Relaxed structures: CoCuAl6

In CoCuAl6, every Cu atom was replaced by Ti, Ni, Ag or Pt. Each began in the structure of CoCuAl6, and the atoms and the lattice relaxed within its symmetry.

CoTiAl6 (P-6m2), unstable to distortion according to a learned potential, relaxed in PBEsol (VASP):
{"group": "P-6m2", "cell": {"a": 4.211, "c": 8.086}, "sites": [["Al", "1c", "1/3", "2/3", 0], ["Al", "1d", "1/3", "2/3", 0.5], ["Al", "2g", 0, 0, 0.1632], ["Al", "2i", "2/3", "1/3", 0.3105], ["Co", "1e", "2/3", "1/3", 0], ["Ti", "1b", 0, 0, 0.5]]}

CoNiAl6 (P-6m2), relaxed in PBEsol (VASP):
{"group": "P-6m2", "cell": {"a": 4.145, "c": 7.499}, "sites": [["Al", "1c", "1/3", "2/3", 0], ["Al", "1d", "1/3", "2/3", 0.5], ["Al", "2g", 0, 0, 0.1713], ["Al", "2i", "2/3", "1/3", 0.3223], ["Co", "1e", "2/3", "1/3", 0], ["Ni", "1b", 0, 0, 0.5]]}

CoAgAl6 (P-6m2), unstable to distortion according to a learned potential, relaxed in r2SCAN (VASP):
{"group": "P-6m2", "cell": {"a": 4.276, "c": 7.868}, "sites": [["Ag", "1b", 0, 0, 0.5], ["Al", "1c", "1/3", "2/3", 0], ["Al", "1d", "1/3", "2/3", 0.5], ["Al", "2g", 0, 0, 0.1609], ["Al", "2i", "2/3", "1/3", 0.3086], ["Co", "1e", "2/3", "1/3", 0]]}

CoAgAl6 (P-6m2), unstable to distortion according to a learned potential, relaxed in PBEsol (VASP):
{"group": "P-6m2", "cell": {"a": 4.287, "c": 7.835}, "sites": [["Ag", "1b", 0, 0, 0.5], ["Al", "1c", "1/3", "2/3", 0], ["Al", "1d", "1/3", "2/3", 0.5], ["Al", "2g", 0, 0, 0.162], ["Al", "2i", "2/3", "1/3", 0.309], ["Co", "1e", "2/3", "1/3", 0]]}

CoPtAl6 (P-6m2), unstable to distortion according to a learned potential, relaxed in r2SCAN (VASP):
{"group": "P-6m2", "cell": {"a": 4.225, "c": 7.632}, "sites": [["Al", "1c", "1/3", "2/3", 0], ["Al", "1d", "1/3", "2/3", 0.5], ["Al", "2g", 0, 0, 0.1645], ["Al", "2i", "2/3", "1/3", 0.3153], ["Co", "1e", "2/3", "1/3", 0], ["Pt", "1b", 0, 0, 0.5]]}

CoPtAl6 (P-6m2), unstable to distortion according to a learned potential, relaxed in PBEsol (VASP):
{"group": "P-6m2", "cell": {"a": 4.232, "c": 7.623}, "sites": [["Al", "1c", "1/3", "2/3", 0], ["Al", "1d", "1/3", "2/3", 0.5], ["Al", "2g", 0, 0, 0.165], ["Al", "2i", "2/3", "1/3", 0.3152], ["Co", "1e", "2/3", "1/3", 0], ["Pt", "1b", 0, 0, 0.5]]}

CoPtAl6 (P-6m2), unstable to distortion according to a learned potential, relaxed in LDA (Quantum ESPRESSO):
{"group": "P-6m2", "cell": {"a": 4.194, "c": 7.558}, "sites": [["Al", "1c", "1/3", "2/3", 0], ["Al", "1d", "1/3", "2/3", 0.5], ["Al", "2g", 0, 0, 0.1646], ["Al", "2i", "2/3", "1/3", 0.3147], ["Co", "1e", "2/3", "1/3", 0], ["Pt", "1b", 0, 0, 0.5]]}

CoTiAl6 (P-6m2), held on the lattice of CoCuAl6, relaxed in r2SCAN (VASP):
{"group": "P-6m2", "cell": {"a": 4.21, "c": 7.496}, "sites": [["Al", "1c", "1/3", "2/3", 0], ["Al", "1d", "1/3", "2/3", 0.5], ["Al", "2g", 0, 0, 0.1639], ["Al", "2i", "2/3", "1/3", 0.3135], ["Co", "1e", "2/3", "1/3", 0], ["Ti", "1b", 0, 0, 0.5]]}

CoTiAl6 (P-6m2), held on the lattice of CoCuAl6, relaxed in PBEsol (VASP):
{"group": "P-6m2", "cell": {"a": 4.223, "c": 7.495}, "sites": [["Al", "1c", "1/3", "2/3", 0], ["Al", "1d", "1/3", "2/3", 0.5], ["Al", "2g", 0, 0, 0.1645], ["Al", "2i", "2/3", "1/3", 0.3138], ["Co", "1e", "2/3", "1/3", 0], ["Ti", "1b", 0, 0, 0.5]]}
